Relaxed structures: RhMnS4

In RhMnS4, every Rh atom was replaced by Ti or Ir. Each began in the structure of RhMnS4, and the atoms and the lattice relaxed within its symmetry.

RhMnS4 (P21/c), relaxed in PBEsol (Quantum ESPRESSO):
{"group": "P2_1/c", "cell": {"a": 5.485, "b": 5.481, "c": 5.485, "beta": 90.42}, "sites": [["Mn", "2a", 0, 0, 0], ["Rh", "2d", 0.5, 0, 0.5], ["S", "4e", 0.1035, 0.1246, 0.6263], ["S", "4e", 0.3702, 0.609, 0.6073]]}
